Relaxed structures: PbZn3TeSe3

In PbZn3TeSe3, a fraction x of the Se atoms was replaced by S. Every composition used one cell of 8 atoms with 3 of these sites, and the atoms and the lattice relaxed.

PbZn3TeSe3 (Pm), relaxed in LDA (GPAW):
{"group": "Pm", "cell": {"a": 6.06, "b": 4.121, "c": 8.126, "beta": 97.66}, "sites": [["Pb", "1a", 0.9474, 0, 0.4343], ["Se", "1a", 0.3197, 0, 0.2206], ["Se", "1b", 0.6863, 0.5, 0.5361], ["Se", "1b", 0.7823, 0.5, 0.025], ["Te", "1a", 0.238, 0, 0.7577], ["Zn", "1a", 0.0061, 0, 0.004], ["Zn", "1b", 0.4977, 0.5, 0.7826], ["Zn", "1b", 0.5225, 0.5, 0.2397]]}

PbZn3TeSe3 (Pm), relaxed in r2SCAN+SOC (our DFT code):
{"group": "Pm", "cell": {"a": 6.175, "b": 4.196, "c": 8.4, "beta": 97.27}, "sites": [["Pb", "1a", 0.9526, 0, 0.4468], ["Se", "1a", 0.3171, 0, 0.2186], ["Se", "1b", 0.6798, 0.5, 0.5299], ["Se", "1b", 0.7808, 0.5, 0.0219], ["Te", "1a", 0.2408, 0, 0.7615], ["Zn", "1a", 0.0075, 0, 0.0067], ["Zn", "1b", 0.5036, 0.5, 0.78], ["Zn", "1b", 0.5179, 0.5, 0.2345]]}

PbZn3TeSe3 (Pm), relaxed in r2SCAN50 (our DFT code):
{"group": "Pm", "cell": {"a": 6.175, "b": 4.182, "c": 8.351, "beta": 97.52}, "sites": [["Pb", "1a", 0.9507, 0, 0.4475], ["Se", "1a", 0.3176, 0, 0.2189], ["Se", "1b", 0.6849, 0.5, 0.5311], ["Se", "1b", 0.7806, 0.5, 0.0224], ["Te", "1a", 0.2393, 0, 0.7598], ["Zn", "1a", 0.0072, 0, 0.0064], ["Zn", "1b", 0.5031, 0.5, 0.7788], ["Zn", "1b", 0.5167, 0.5, 0.2351]]}

PbZn3TeSe2S (Pm), relaxed in HSE06 (our DFT code):
{"group": "Pm", "cell": {"a": 6.117, "b": 4.142, "c": 8.429, "beta": 97.25}, "sites": [["Pb", "1a", 0.96, 0, 0.4443], ["S", "1a", 0.3171, 0, 0.2132], ["Se", "1b", 0.6789, 0.5, 0.5245], ["Se", "1b", 0.7801, 0.5, 0.027], ["Te", "1a", 0.2396, 0, 0.763], ["Zn", "1a", 0.0151, 0, 0.0147], ["Zn", "1b", 0.4999, 0.5, 0.2333], ["Zn", "1b", 0.5093, 0.5, 0.78]]}

PbZn3TeSe2S (Pm), relaxed in PBEsol (our DFT code):
{"group": "Pm", "cell": {"a": 6.053, "b": 4.098, "c": 8.245, "beta": 97.58}, "sites": [["Pb", "1a", 0.9558, 0, 0.4329], ["S", "1a", 0.3197, 0, 0.2138], ["Se", "1b", 0.6812, 0.5, 0.5293], ["Se", "1b", 0.7821, 0.5, 0.0309], ["Te", "1a", 0.2376, 0, 0.7597], ["Zn", "1a", 0.0146, 0, 0.0125], ["Zn", "1b", 0.5023, 0.5, 0.2375], ["Zn", "1b", 0.5065, 0.5, 0.7833]]}

PbZn3TeSe2S (Pm), relaxed in r2SCAN (our DFT code):
{"group": "Pm", "cell": {"a": 6.083, "b": 4.123, "c": 8.381, "beta": 97.4}, "sites": [["Pb", "1a", 0.9582, 0, 0.4405], ["S", "1a", 0.319, 0, 0.2123], ["Se", "1b", 0.6766, 0.5, 0.5263], ["Se", "1b", 0.7816, 0.5, 0.0285], ["Te", "1a", 0.2394, 0, 0.7625], ["Zn", "1a", 0.0156, 0, 0.0136], ["Zn", "1b", 0.5004, 0.5, 0.2345], ["Zn", "1b", 0.5091, 0.5, 0.7819]]}

PbZn3TeSe2S (Pm), relaxed in LDA (GPAW):
{"group": "Pm", "cell": {"a": 5.98, "b": 4.042, "c": 8.119, "beta": 97.71}, "sites": [["Pb", "1a", 0.9554, 0, 0.4309], ["S", "1a", 0.3212, 0, 0.2131], ["Se", "1b", 0.6819, 0.5, 0.5311], ["Se", "1b", 0.7823, 0.5, 0.0314], ["Te", "1a", 0.2369, 0, 0.7595], ["Zn", "1a", 0.0138, 0, 0.012], ["Zn", "1b", 0.5037, 0.5, 0.2383], ["Zn", "1b", 0.5049, 0.5, 0.7837]]}

PbZn3TeSe2S (Pm), relaxed in BEEF-vdW (VASP):
{"group": "Pm", "cell": {"a": 6.181, "b": 4.194, "c": 8.596, "beta": 96.82}, "sites": [["Pb", "1a", 0.9638, 0, 0.4461], ["S", "1a", 0.3142, 0, 0.2131], ["Se", "1b", 0.6753, 0.5, 0.5221], ["Se", "1b", 0.78, 0.5, 0.0263], ["Te", "1a", 0.2416, 0, 0.7644], ["Zn", "1a", 0.0168, 0, 0.0141], ["Zn", "1b", 0.4976, 0.5, 0.2326], ["Zn", "1b", 0.5108, 0.5, 0.7812]]}

PbZn3TeSe2S (Pm), relaxed in r2SCAN+SOC (our DFT code):
{"group": "Pm", "cell": {"a": 6.084, "b": 4.117, "c": 8.398, "beta": 97.49}, "sites": [["Pb", "1a", 0.9588, 0, 0.4433], ["S", "1a", 0.3198, 0, 0.2115], ["Se", "1b", 0.6754, 0.5, 0.5256], ["Se", "1b", 0.7813, 0.5, 0.0275], ["Te", "1a", 0.239, 0, 0.7634], ["Zn", "1a", 0.0151, 0, 0.0149], ["Zn", "1b", 0.5008, 0.5, 0.2327], ["Zn", "1b", 0.5097, 0.5, 0.7811]]}

PbZn3TeSe2S (Pm), relaxed in r2SCAN50 (our DFT code):
{"group": "Pm", "cell": {"a": 6.087, "b": 4.106, "c": 8.359, "beta": 97.77}, "sites": [["Pb", "1a", 0.9561, 0, 0.4446], ["S", "1a", 0.3202, 0, 0.212], ["Se", "1b", 0.6803, 0.5, 0.5268], ["Se", "1b", 0.7812, 0.5, 0.0277], ["Te", "1a", 0.2377, 0, 0.7619], ["Zn", "1a", 0.0148, 0, 0.0142], ["Zn", "1b", 0.5007, 0.5, 0.2328], ["Zn", "1b", 0.509, 0.5, 0.78]]}

PbZn3TeSeS2 (Pm), relaxed in PBEsol (our DFT code):
{"group": "Pm", "cell": {"a": 5.988, "b": 4.121, "c": 8.016, "beta": 97.17}, "sites": [["Pb", "1a", 0.9357, 0, 0.4375], ["S", "1b", 0.6851, 0.5, 0.5321], ["S", "1b", 0.7813, 0.5, 0.0231], ["Se", "1a", 0.3188, 0, 0.2253], ["Te", "1a", 0.2413, 0, 0.7589], ["Zn", "1a", 0.9938, 0, 0.007], ["Zn", "1b", 0.5143, 0.5, 0.779], ["Zn", "1b", 0.5296, 0.5, 0.2369]]}

PbZn3TeSeS2 (Pm), relaxed in r2SCAN (our DFT code):
{"group": "Pm", "cell": {"a": 6.032, "b": 4.144, "c": 8.125, "beta": 97.01}, "sites": [["Pb", "1a", 0.9379, 0, 0.4426], ["S", "1b", 0.6828, 0.5, 0.5308], ["S", "1b", 0.7805, 0.5, 0.0221], ["Se", "1a", 0.3177, 0, 0.2236], ["Te", "1a", 0.2427, 0, 0.76], ["Zn", "1a", 0.9954, 0, 0.007], ["Zn", "1b", 0.5165, 0.5, 0.7782], ["Zn", "1b", 0.5265, 0.5, 0.2358]]}

PbZn3TeSeS2 (Pm), relaxed in LDA (GPAW):
{"group": "Pm", "cell": {"a": 5.918, "b": 4.062, "c": 7.897, "beta": 97.31}, "sites": [["Pb", "1a", 0.9358, 0, 0.4353], ["S", "1b", 0.6858, 0.5, 0.534], ["S", "1b", 0.7813, 0.5, 0.0233], ["Se", "1a", 0.32, 0, 0.2245], ["Te", "1a", 0.2403, 0, 0.7588], ["Zn", "1a", 0.9926, 0, 0.0065], ["Zn", "1b", 0.5126, 0.5, 0.7795], ["Zn", "1b", 0.5316, 0.5, 0.238]]}

PbZn3TeS3 (Pm), relaxed in PBEsol (our DFT code):
{"group": "Pm", "cell": {"a": 5.908, "b": 4.043, "c": 7.993, "beta": 97.29}, "sites": [["Pb", "1a", 0.9432, 0, 0.4323], ["S", "1a", 0.3203, 0, 0.2176], ["S", "1b", 0.6821, 0.5, 0.5284], ["S", "1b", 0.7813, 0.5, 0.0294], ["Te", "1a", 0.2401, 0, 0.76], ["Zn", "1a", 0.0006, 0, 0.0144], ["Zn", "1b", 0.5114, 0.5, 0.2374], ["Zn", "1b", 0.521, 0.5, 0.7805]]}

PbZn3TeS3 (Pm), relaxed in r2SCAN (our DFT code):
{"group": "Pm", "cell": {"a": 5.947, "b": 4.067, "c": 8.104, "beta": 97.22}, "sites": [["Pb", "1a", 0.9444, 0, 0.4375], ["S", "1a", 0.3197, 0, 0.2165], ["S", "1b", 0.6794, 0.5, 0.5269], ["S", "1b", 0.781, 0.5, 0.0279], ["Te", "1a", 0.2413, 0, 0.7612], ["Zn", "1a", 0.0023, 0, 0.0145], ["Zn", "1b", 0.5091, 0.5, 0.2358], ["Zn", "1b", 0.5227, 0.5, 0.7795]]}

PbZn3TeS3 (Pm), relaxed in LDA (GPAW):
{"group": "Pm", "cell": {"a": 5.837, "b": 3.986, "c": 7.876, "beta": 97.4}, "sites": [["Pb", "1a", 0.9433, 0, 0.4305], ["S", "1a", 0.3217, 0, 0.2167], ["S", "1b", 0.6824, 0.5, 0.53], ["S", "1b", 0.7813, 0.5, 0.0297], ["Te", "1a", 0.2392, 0, 0.7599], ["Zn", "1a", 0.9996, 0, 0.0141], ["Zn", "1b", 0.513, 0.5, 0.2381], ["Zn", "1b", 0.5195, 0.5, 0.7809]]}

PbZn3TeS3 (Pm), relaxed in BEEF-vdW (VASP):
{"group": "Pm", "cell": {"a": 6.043, "b": 4.131, "c": 8.27, "beta": 96.75}, "sites": [["Pb", "1a", 0.9479, 0, 0.4416], ["S", "1a", 0.3154, 0, 0.2171], ["S", "1b", 0.6787, 0.5, 0.5242], ["S", "1b", 0.7801, 0.5, 0.0268], ["Te", "1a", 0.244, 0, 0.7622], ["Zn", "1a", 0.0031, 0, 0.0134], ["Zn", "1b", 0.5058, 0.5, 0.235], ["Zn", "1b", 0.525, 0.5, 0.7797]]}

PbZn3TeS3 (Pm), relaxed in r2SCAN+SOC (our DFT code):
{"group": "Pm", "cell": {"a": 5.952, "b": 4.06, "c": 8.111, "beta": 97.35}, "sites": [["Pb", "1a", 0.9457, 0, 0.4398], ["S", "1a", 0.3204, 0, 0.2156], ["S", "1b", 0.6789, 0.5, 0.5265], ["S", "1b", 0.7804, 0.5, 0.027], ["Te", "1a", 0.2405, 0, 0.7621], ["Zn", "1a", 0.0012, 0, 0.016], ["Zn", "1b", 0.5097, 0.5, 0.2346], ["Zn", "1b", 0.5231, 0.5, 0.7784]]}

PbZn3TeS3 (Pm), relaxed in r2SCAN50 (our DFT code):
{"group": "Pm", "cell": {"a": 5.951, "b": 4.055, "c": 8.089, "beta": 97.59}, "sites": [["Pb", "1a", 0.943, 0, 0.4416], ["S", "1a", 0.3207, 0, 0.2167], ["S", "1b", 0.6836, 0.5, 0.5272], ["S", "1b", 0.7806, 0.5, 0.027], ["Te", "1a", 0.2391, 0, 0.7606], ["Zn", "1a", 0.002, 0, 0.0158], ["Zn", "1b", 0.5092, 0.5, 0.2337], ["Zn", "1b", 0.5218, 0.5, 0.7774]]}
